Relaxed structures from a DFT study of Zn on Cd's site in CdTe (F-43m); neutral

They can include metastable forms, forms that only their symmetry keeps from distorting, and reference structures, such as a clean host or a free molecule. Many lattices were held, and may come from another functional.

A supercell with the defect (31 Cd, 32 Te and 1 Zn atoms), relaxed in r2SCAN:
64
Lattice="0 13.1219 0 -13.1219 0 0 0 0 13.1219" pbc="T T T"
Cd -9.877 3.245 0.005
Cd -6.563 6.559 0.002
Cd -0.002 6.559 0.001
Cd -3.25 9.871 0.004
Cd -6.563 13.12 0.001
Zn -0.007 13.118 0.011
Te -11.57 1.552 1.55
Te -4.917 1.641 1.636
Te -8.215 4.906 1.627
Te -1.637 4.922 1.636
Te -11.481 8.204 1.636
Te -4.903 8.219 1.627
Te -8.2 11.485 1.636
Te -1.551 11.571 1.552
Cd -9.876 0.001 3.25
Cd 0.001 3.247 3.25
Cd -6.567 3.277 3.281
Cd -9.845 6.554 3.281
Cd -3.281 6.564 3.281
Cd -6.558 9.841 3.281
Cd -0.005 9.87 3.251
Cd -3.252 13.117 3.251
Te -8.215 1.632 4.903
Te -1.638 1.642 4.917
Te -11.49 4.907 4.903
Te -4.917 4.922 4.917
Te -8.2 8.205 4.917
Te -1.628 8.218 4.904
Te -11.48 11.484 4.917
Te -4.904 11.494 4.904
Cd -9.845 3.277 6.559
Cd -3.282 3.277 6.568
Cd -6.563 6.559 6.562
Cd -0.002 6.558 6.564
Cd -9.845 9.84 6.568
Cd -3.281 9.841 6.558
Cd -6.564 13.12 6.564
Cd -0.002 13.12 6.562
Te -11.481 1.641 8.2
Te -4.903 1.632 8.215
Te -8.2 4.922 8.2
Te -1.628 4.906 8.216
Te -11.49 8.219 8.216
Te -4.918 8.205 8.199
Te -8.216 11.494 8.216
Te -1.637 11.485 8.2
Cd -6.558 3.278 9.844
Cd -9.844 6.564 9.844
Cd -3.282 6.555 9.843
Cd -6.568 9.841 9.845
Cd -3.249 0.001 9.876
Cd -0.006 3.243 9.877
Cd -13.12 9.873 9.877
Cd -9.878 13.116 9.877
Te -8.201 1.641 11.48
Te -11.48 4.921 11.48
Te -4.903 4.908 11.49
Te -8.215 8.219 11.49
Te -1.637 8.205 11.48
Te -4.917 11.485 11.48
Te -1.548 1.551 11.571
Te -11.572 11.575 11.572
Cd -3.25 3.246 13.12
Cd -9.877 9.873 13.12

A supercell with the defect (107 Cd, 108 Te and 1 Zn atoms), relaxed in r2SCAN:
216
Lattice="0 19.6829 0 -19.6829 0 0 0 0 19.6829" pbc="T T T"
Cd -13.121 0 0
Cd -6.562 0 0
Zn -0.002 -0.001 0.005
Cd -16.441 3.242 0.003
Cd -3.244 3.243 -0.002
Cd -9.842 3.28 0
Cd -13.138 6.545 0.003
Cd 0 6.562 0
Cd -16.403 9.841 0
Cd -9.842 9.841 0
Cd -3.28 9.841 0
Cd -6.546 13.137 0.003
Cd 0 13.121 0
Cd -16.44 16.439 -0.002
Cd -9.842 16.403 0
Cd -3.244 16.439 0.002
Te -18.136 1.548 1.549
Te -1.549 18.134 1.549
Te -11.482 1.641 1.64
Te -4.918 1.638 1.638
Te -14.788 4.895 1.631
Te -8.198 4.919 1.639
Te -1.637 4.918 1.637
Te -18.042 8.201 1.64
Te -11.488 8.195 1.634
Te -4.919 8.199 1.639
Te -14.764 11.484 1.639
Te -8.194 11.489 1.634
Te -1.64 11.482 1.64
Te -18.045 14.765 1.637
Te -11.484 14.764 1.639
Te -4.895 14.788 1.631
Te -14.765 18.046 1.637
Te -8.201 18.043 1.64
Cd -16.44 0.001 3.244
Cd -3.244 -0.002 3.244
Cd 0.001 3.243 3.244
Cd -0.002 16.439 3.244
Cd -9.842 0 3.28
Cd -13.13 3.277 3.277
Cd -6.558 3.279 3.279
Cd -16.406 6.553 3.277
Cd -9.843 6.56 3.278
Cd -3.279 6.558 3.279
Cd -13.123 9.84 3.278
Cd -6.56 9.843 3.278
Cd 0 9.841 3.28
Cd -16.404 13.125 3.279
Cd -9.84 13.123 3.278
Cd -3.277 13.13 3.277
Cd -13.125 16.404 3.279
Cd -6.553 16.405 3.277
Te -14.787 1.631 4.895
Te -8.198 1.639 4.919
Te -1.638 1.638 4.918
Te -18.051 4.896 4.895
Te -11.486 4.917 4.916
Te -4.92 4.921 4.92
Te -14.766 8.197 4.916
Te -8.201 8.201 4.918
Te -1.639 8.199 4.919
Te -18.044 11.484 4.919
Te -11.481 11.482 4.918
Te -4.916 11.486 4.916
Te -14.762 14.763 4.92
Te -8.197 14.767 4.916
Te -1.631 14.788 4.895
Te -18.045 18.045 4.918
Te -11.484 18.044 4.919
Te -4.895 18.052 4.895
Cd -13.137 0.003 6.546
Cd -19.68 6.546 6.546
Cd -0.003 13.137 6.546
Cd -6.546 19.679 6.546
Cd 0 0 6.562
Cd -16.406 3.277 6.553
Cd -9.843 3.277 6.56
Cd -3.279 3.279 6.558
Cd -13.124 6.558 6.559
Cd -6.561 6.561 6.561
Cd -16.405 9.84 6.56
Cd -9.842 9.841 6.56
Cd -3.278 9.843 6.56
Cd -13.122 13.122 6.561
Cd -6.559 13.124 6.559
Cd -16.404 16.404 6.558
Cd -9.84 16.405 6.56
Cd -3.277 16.405 6.553
Te -18.042 1.641 8.201
Te -11.488 1.635 8.194
Te -4.919 1.639 8.198
Te -14.767 4.916 8.197
Te -8.201 4.918 8.201
Te -1.639 4.919 8.198
Te -18.048 8.195 8.194
Te -11.483 8.2 8.199
Te -4.918 8.201 8.201
Te -14.765 11.482 8.201
Te -8.2 11.483 8.2
Te -1.635 11.488 8.195
Te -18.044 14.764 8.199
Te -11.482 14.765 8.201
Te -4.916 14.767 8.197
Te -14.764 18.044 8.198
Te -8.195 18.048 8.195
Te -1.64 18.043 8.201
Cd -16.403 0 9.842
Cd -9.842 0 9.842
Cd -3.28 0 9.842
Cd -13.124 3.277 9.84
Cd -6.56 3.278 9.843
Cd 0 3.28 9.841
Cd -16.405 6.559 9.84
Cd -9.842 6.56 9.841
Cd -3.278 6.56 9.843
Cd -13.123 9.841 9.841
Cd -6.56 9.841 9.842
Cd 0 9.841 9.842
Cd -16.405 13.123 9.843
Cd -9.842 13.123 9.842
Cd -3.278 13.123 9.84
Cd -13.123 16.405 9.843
Cd -6.56 16.405 9.84
Cd 0 16.403 9.842
Te -14.764 1.639 11.484
Te -8.194 1.635 11.488
Te -1.64 1.641 11.481
Te -18.044 4.919 11.484
Te -11.481 4.918 11.481
Te -4.916 4.917 11.486
Te -14.765 8.201 11.481
Te -8.2 8.2 11.483
Te -1.635 8.195 11.488
Te -18.048 11.488 11.488
Te -11.483 11.483 11.483
Te -4.918 11.482 11.482
Te -14.766 14.767 11.486
Te -8.201 14.765 11.482
Te -1.639 14.764 11.484
Te -18.042 18.043 11.482
Te -11.489 18.049 11.489
Te -4.919 18.044 11.484
Cd -6.546 0.003 13.137
Cd 0 0 13.121
Cd -16.405 3.278 13.126
Cd -9.84 3.277 13.123
Cd -3.277 3.277 13.13
Cd -0.004 6.545 13.138
Cd -13.122 6.561 13.122
Cd -6.559 6.558 13.124
Cd -16.405 9.842 13.123
Cd -9.842 9.841 13.123
Cd -3.278 9.84 13.123
Cd -19.68 13.137 13.137
Cd -13.124 13.124 13.124
Cd -6.561 13.122 13.122
Cd -16.406 16.405 13.13
Cd -9.843 16.405 13.123
Cd -3.279 16.404 13.125
Cd -13.138 19.679 13.138
Te -18.046 1.637 14.766
Te -11.484 1.639 14.764
Te -4.895 1.632 14.787
Te -14.763 4.92 14.762
Te -8.197 4.916 14.766
Te -1.631 4.895 14.788
Te -18.044 8.199 14.764
Te -11.481 8.201 14.764
Te -4.916 8.197 14.766
Te -14.766 11.486 14.766
Te -8.201 11.482 14.765
Te -1.639 11.484 14.764
Te -18.051 14.788 14.788
Te -11.486 14.767 14.766
Te -4.92 14.763 14.762
Te -8.198 18.044 14.764
Te -1.637 18.046 14.765
Te -14.788 18.052 14.788
Cd -9.842 0 16.403
Cd -3.243 0.002 16.44
Cd -0.003 3.242 16.441
Cd -13.126 3.278 16.405
Cd -6.553 3.277 16.406
Cd -16.405 6.557 16.405
Cd -9.84 6.559 16.405
Cd -3.277 6.553 16.406
Cd -13.123 9.843 16.405
Cd -6.56 9.84 16.405
Cd 0 9.841 16.403
Cd -16.406 13.13 16.406
Cd -9.843 13.123 16.405
Cd -3.279 13.125 16.404
Cd -19.681 16.44 16.44
Cd -13.13 16.405 16.406
Cd -6.558 16.404 16.404
Cd -16.442 19.68 16.442
Te -14.766 1.637 18.045
Te -8.201 1.641 18.042
Te -18.045 4.917 18.045
Te -11.484 4.919 18.044
Te -14.764 8.199 18.044
Te -8.194 8.195 18.047
Te -1.64 8.201 18.042
Te -18.042 11.482 18.042
Te -11.488 11.488 18.048
Te -4.919 11.484 18.044
Te -8.198 14.764 18.044
Te -1.637 14.765 18.045
Te -11.482 18.043 18.042
Te -4.918 18.045 18.045
Te -1.548 1.547 18.137
Te -4.895 4.895 18.051
Te -14.787 14.788 18.051
Te -18.137 18.135 18.137
Cd -6.546 6.545 19.68
Cd -13.137 13.137 19.68

A supercell with the defect (31 Cd, 32 Te and 1 Zn atoms), relaxed in HSE06 with r2SCAN's correction to the forces for the k-mesh:
64
Lattice="0 13.1196 0 -13.1196 0 0 0 0 13.1196" pbc="T T T"
Cd -6.562 -0.001 0.002
Cd -9.872 3.248 0.004
Cd -6.562 6.558 0.002
Cd -0.001 6.558 0.001
Cd -9.872 9.868 -0.001
Cd -3.252 9.867 0.004
Zn -0.004 13.118 0.005
Te -11.561 1.558 1.555
Te -4.917 1.641 1.637
Te -8.212 4.907 1.629
Te -1.637 4.92 1.637
Te -11.479 8.203 1.637
Te -4.904 8.216 1.629
Te -8.2 11.482 1.637
Te -1.556 11.563 1.556
Cd -9.872 0.001 3.252
Cd 0.001 3.248 3.252
Cd -6.565 3.277 3.281
Cd -9.843 6.554 3.28
Cd -3.281 6.562 3.28
Cd -6.557 9.839 3.28
Cd -0.004 9.867 3.252
Cd -3.253 13.115 3.252
Te -8.213 1.632 4.904
Te -1.638 1.641 4.917
Te -11.487 4.907 4.904
Te -4.917 4.92 4.917
Te -8.199 8.202 4.917
Te -1.629 8.215 4.904
Te -11.479 11.482 4.917
Te -4.904 11.491 4.904
Cd -9.843 3.277 6.558
Cd -3.281 3.277 6.567
Cd -6.561 6.558 6.561
Cd -0.002 6.557 6.562
Cd -9.843 9.838 6.567
Cd -3.28 9.839 6.556
Cd -6.562 13.118 6.562
Cd -0.002 13.117 6.561
Te -11.479 1.64 8.199
Te -4.904 1.632 8.213
Te -8.198 4.921 8.199
Te -1.629 4.907 8.213
Te -11.488 8.216 8.213
Te -4.918 8.203 8.199
Te -8.213 11.491 8.213
Te -1.637 11.482 8.199
Cd -6.557 3.277 9.843
Cd -9.842 6.562 9.843
Cd -3.281 6.554 9.842
Cd -6.566 9.84 9.843
Cd -3.252 0 9.872
Cd -0.004 3.247 9.872
Cd 0.001 9.868 9.872
Cd -9.873 13.115 9.872
Te -8.2 1.641 11.478
Te -11.479 4.92 11.479
Te -4.903 4.908 11.487
Te -8.213 8.216 11.488
Te -1.637 8.203 11.479
Te -4.917 11.482 11.479
Te -1.555 1.558 11.562
Te -11.562 11.566 11.562
Cd -3.252 3.248 13.118

A supercell with the defect (31 Cd, 32 Te and 1 Zn atoms), relaxed in PBEsol with r2SCAN's correction to the forces for the k-mesh:
64
Lattice="0 12.9903 0 -12.9903 0 0 0 0 12.9903" pbc="T T T"
Cd -6.497 0 0.001
Zn -0.001 0 0.002
Cd -9.777 3.213 0.008
Cd -6.498 6.493 0.002
Cd 0 6.494 0
Cd -9.776 9.772 -0.001
Cd -3.218 9.773 0.006
Te -11.451 1.539 1.538
Te -1.534 11.456 1.534
Te -4.867 1.625 1.621
Te -8.132 4.858 1.613
Te -1.62 4.873 1.62
Te -11.365 8.123 1.621
Te -4.854 8.136 1.611
Te -8.117 11.37 1.62
Cd -9.776 0 3.219
Cd -6.502 3.244 3.249
Cd 0.001 3.215 3.219
Cd -9.747 6.489 3.249
Cd -3.249 6.498 3.248
Cd -6.492 9.742 3.248
Cd -0.007 9.772 3.217
Cd -3.218 12.983 3.217
Te -8.133 1.616 4.855
Te -1.622 1.625 4.868
Te -11.375 4.858 4.855
Te -4.868 4.872 4.868
Te -8.118 8.123 4.868
Te -1.611 8.136 4.854
Te -11.365 11.368 4.868
Te -4.854 11.379 4.854
Cd -0.001 -0.001 6.496
Cd -9.746 3.244 6.495
Cd -3.25 3.244 6.503
Cd -6.496 6.495 6.496
Cd -0.003 6.493 6.497
Cd -9.747 9.74 6.503
Cd -3.248 9.742 6.492
Cd -6.498 12.988 6.497
Te -11.366 1.625 8.12
Te -4.855 1.615 8.133
Te -8.117 4.873 8.117
Te -1.613 4.858 8.132
Te -11.375 8.135 8.133
Te -4.868 8.123 8.118
Te -8.132 11.378 8.132
Te -1.62 11.37 8.117
Cd -6.493 3.244 9.746
Cd -9.746 6.496 9.746
Cd -3.251 6.489 9.746
Cd -6.503 9.741 9.747
Cd -3.218 0 9.776
Cd -0.008 3.213 9.777
Cd 0.001 9.772 9.777
Cd -9.777 12.982 9.777
Te -8.12 1.625 11.365
Te -11.365 4.87 11.365
Te -4.855 4.858 11.375
Te -8.133 8.135 11.375
Te -1.622 8.122 11.365
Te -4.868 11.369 11.366
Te -1.536 1.538 11.451
Te -11.452 11.454 11.452
Cd -3.218 3.214 12.989
